Relaxed structures: HfS2

In a sheet of HfS2, every S atom was replaced by O, Se or Te. Each began in the structure of HfS2, and the atoms and the in-plane lattice relaxed within its symmetry.

A sheet of HfSe2, held on the lattice of HfS2, relaxed in PBE (Quantum ESPRESSO):
3
Lattice="3.6506 0 0 -1.8253 3.1615 0 0 0 15.9166" pbc="T T F"
Se 0 2.108 6.331
Hf 0 0 7.958
Se 1.825 1.054 9.586
